Relaxed structures: Ta2W2S3Se5

One point defect at a time was put into Ta2W2S3Se5: Ta vacancy (site 1 of 2); W vacancy (next to 1 S and 5 Se); Se interstitial. The perfect cell has 24 atoms. Its lattice was held, and the atoms relaxed.

Ta2W2S3Se5 (Pm), relaxed in r2SCAN+D3(BJ):
{"group": "Pm", "cell": {"a": 5.758, "b": 3.324, "c": 12.807, "beta": 90.67}, "sites": [["S", "1a", 0.8439, 0, 0.8691], ["S", "1b", 0.3374, 0.5, 0.6314], ["S", "1b", 0.657, 0.5, 0.1307], ["Se", "1a", 0.1549, 0, 0.1181], ["Se", "1a", 0.1629, 0, 0.3752], ["Se", "1a", 0.8373, 0, 0.6162], ["Se", "1b", 0.3437, 0.5, 0.8856], ["Se", "1b", 0.6623, 0.5, 0.3782], ["Ta", "1a", 0.1755, 0, 0.7506], ["Ta", "1b", 0.6732, 0.5, 0.7506], ["W", "1a", 0.8222, 0, 0.2475], ["W", "1b", 0.3298, 0.5, 0.2468]]}

Ta2W2S3Se5 (Pm), relaxed in rVV10:
{"group": "Pm", "cell": {"a": 5.838, "b": 3.372, "c": 12.915, "beta": 90.7}, "sites": [["S", "1a", 0.8454, 0, 0.8701], ["S", "1b", 0.339, 0.5, 0.6311], ["S", "1b", 0.6556, 0.5, 0.1296], ["Se", "1a", 0.1531, 0, 0.1162], ["Se", "1a", 0.1617, 0, 0.3765], ["Se", "1a", 0.8381, 0, 0.6145], ["Se", "1b", 0.3454, 0.5, 0.8872], ["Se", "1b", 0.6611, 0.5, 0.3797], ["Ta", "1a", 0.1761, 0, 0.7506], ["Ta", "1b", 0.6755, 0.5, 0.751], ["W", "1a", 0.8205, 0, 0.2471], ["W", "1b", 0.3285, 0.5, 0.2464]]}

A neutral Ta vacancy (site 1 of 2) in Ta2W2S3Se5 (Pm), 24-atom cell, relaxed in r2SCAN+D3(BJ):
23
Lattice="-5.758 3.3239 0.0331 5.758 3.3239 -0.0331 0.0765 -3.3239 -12.8063" pbc="T T T"
Se -1.779 1.662 -11.545
Se -1.875 -1.662 -11.367
S 1.068 -0.083 -11.034
S -4.69 0.083 -11.001
Ta -0.922 0.131 -9.724
Ta 1.892 1.662 -9.748
Ta -0.922 3.193 -9.724
S -2.21 1.662 -8.384
S 3.966 1.662 -8.265
Se 0.808 0.466 -7.713
Se 0.808 2.857 -7.713
Se -0.901 -0.003 -4.754
Se -3.776 1.662 -4.791
Se 2.009 1.662 -4.793
Se -0.901 3.327 -4.754
W 1.058 -0.001 -3.135
W -1.869 1.662 -3.112
W 3.902 1.662 -3.128
W 1.058 3.325 -3.135
S 1.999 1.662 -1.643
S 1.999 4.986 -1.649
Se -0.864 3.318 -1.467
Se 4.894 3.33 -1.5

A neutral Ta vacancy (site 1 of 2) in Ta2W2S3Se5 (Pm), 24-atom cell, relaxed in rVV10:
23
Lattice="-5.8377 3.3721 0.0348 5.8377 3.3721 -0.0348 0.0806 -3.3721 -12.9144" pbc="T T T"
Se -1.841 1.686 -11.642
Se -1.92 -1.686 -11.478
S 1.056 -0.088 -11.131
S -4.782 0.088 -11.096
Ta -0.955 0.131 -9.794
Ta 1.901 1.686 -9.839
Ta -0.955 3.241 -9.794
S -2.236 1.686 -8.415
S 4.001 1.686 -8.325
Se 0.826 0.452 -7.771
Se 0.826 2.92 -7.771
Se -3.812 1.686 -4.859
Se 2.056 1.686 -4.857
Se -0.898 -0.004 -4.817
Se -0.898 3.376 -4.817
W 1.09 -0.001 -3.165
W 3.972 1.686 -3.156
W 1.09 3.373 -3.165
W -1.879 1.686 -3.141
S 2.042 1.686 -1.651
S 2.043 5.058 -1.657
Se -0.857 3.365 -1.46
Se 4.98 3.379 -1.495

A neutral W vacancy (next to 1 S and 5 Se) in Ta2W2S3Se5 (Pm), 24-atom cell, relaxed in r2SCAN+D3(BJ):
23
Lattice="-5.758 3.3239 0.0331 5.758 3.3239 -0.0331 0.0765 -3.3239 -12.8063" pbc="T T T"
Se -1.961 -1.662 -11.386
Se -1.972 1.662 -11.303
S -4.858 -0.007 -11.07
S 0.9 0.007 -11.104
Ta -1.05 -0.051 -9.6
Ta -3.878 1.662 -9.581
Ta 1.949 1.662 -9.624
Ta -1.05 3.375 -9.6
S -1.941 1.662 -8.084
S 3.808 1.662 -8.054
Se 0.917 0.02 -7.913
Se 0.917 3.303 -7.913
Se -4.109 1.662 -5.046
Se 1.974 1.662 -4.829
Se -0.979 0.108 -4.65
Se -0.979 3.216 -4.65
W 1.11 -0.107 -3.163
W 3.978 1.662 -3.246
W 1.11 3.43 -3.163
S -3.406 1.662 -1.938
S 2.056 1.662 -1.748
Se 5.127 3.042 -1.432
Se -0.631 3.606 -1.399

A neutral W vacancy (next to 1 S and 5 Se) in Ta2W2S3Se5 (Pm), 24-atom cell, relaxed in rVV10:
23
Lattice="-5.8377 3.3721 0.0348 5.8377 3.3721 -0.0348 0.0806 -3.3721 -12.9144" pbc="T T T"
Se -1.99 -1.686 -11.49
Se -2.007 1.686 -11.435
S -4.928 0.001 -11.183
S 0.909 -0.001 -11.218
Ta -1.059 -0.023 -9.684
Ta -3.928 1.686 -9.661
Ta 1.949 1.686 -9.722
Ta -1.059 3.395 -9.684
S -1.975 1.686 -8.132
S 3.856 1.686 -8.141
Se 0.93 0.019 -7.959
Se 0.93 3.353 -7.959
Se -4.163 1.686 -5.099
Se 2.017 1.686 -4.875
Se -0.978 0.105 -4.711
Se -0.978 3.267 -4.711
W 4.046 1.686 -3.256
W 1.131 -0.1 -3.17
W 1.131 3.472 -3.17
S -3.448 1.686 -1.937
S 2.103 1.686 -1.736
Se 5.189 3.149 -1.435
Se -0.649 3.595 -1.4

A neutral Se interstitial in Ta2W2S3Se5 (Pm), 24-atom cell, relaxed in r2SCAN+D3(BJ) (doubtful: the cells may differ in a second way, such as a distortion that only some of them made, so their differences needn't come from the stated change):
25
Lattice="-5.758 3.3239 0.0331 5.758 3.3239 -0.0331 0.0765 -3.3239 -12.8063" pbc="T T T"
Se -2.367 -0.763 -11.494
Se 3.43 -0.763 -11.44
S 0.596 -2.471 -11.322
S 0.596 0.945 -11.321
Ta 4.482 1.017 -9.866
Ta 1.384 -0.763 -9.836
Ta -1.276 0.781 -9.833
Ta 1.54 2.561 -9.728
S -2.301 2.561 -8.55
S -2.282 -0.763 -8.208
Se 0.589 0.897 -8.014
Se 0.588 4.226 -8.014
Se -1.936 2.566 -6.489
Se -0.439 -0.764 -4.423
Se -3.33 0.867 -4.402
Se 2.428 0.929 -4.435
Se -0.357 2.56 -4.301
W -4.242 2.56 -2.751
W -1.407 0.887 -2.742
W 1.55 2.56 -2.705
W -1.407 4.233 -2.742
S -3.289 4.201 -1.251
S 2.469 4.243 -1.285
Se -0.407 2.56 -1.112
Se -0.402 5.884 -1.134

A neutral Se interstitial in Ta2W2S3Se5 (Pm), 24-atom cell, relaxed in rVV10 (doubtful: the cells may differ in a second way, such as a distortion that only some of them made, so their differences needn't come from the stated change):
25
Lattice="-5.8377 3.3721 0.0348 5.8377 3.3721 -0.0348 0.0806 -3.3721 -12.9144" pbc="T T T"
Se -2.41 -0.774 -11.599
Se 3.467 -0.774 -11.552
S 0.597 -2.51 -11.416
S 0.597 0.961 -11.416
Ta 1.387 -0.774 -9.916
Ta -1.299 0.79 -9.91
Ta 4.539 1.033 -9.945
Ta 1.553 2.598 -9.792
S -2.349 2.597 -8.629
S -2.319 -0.774 -8.257
Se 0.59 0.906 -8.047
Se 0.59 4.289 -8.047
Se -1.946 2.594 -6.536
Se -0.437 -0.774 -4.491
Se -3.367 0.878 -4.47
Se 2.471 0.946 -4.505
Se -0.344 2.599 -4.349
W -1.419 0.898 -2.77
W -4.291 2.598 -2.783
W -1.419 4.299 -2.77
W 1.588 2.598 -2.73
S -3.325 4.26 -1.26
S 2.512 4.308 -1.295
Se -0.402 2.598 -1.11
Se -0.397 5.97 -1.132
